Relaxed structures: NaBiS2

The Na and Bi atoms of NaBiS2 were arranged in different patterns on the sites that they share. All patterns used one cell of 16 atoms with 8 of these sites, and the atoms and the lattice relaxed.

NaBiS2 (C2/m), relaxed in PBE (VASP):
{"group": "C2/m", "cell": {"a": 7.045, "b": 4.07, "c": 7.206, "beta": 109.03}, "sites": [["Bi", "2a", 0, 0, 0], ["Na", "2d", 0, 0.5, 0.5], ["S", "4i", 0.2459, 0.5, 0.2377]]}
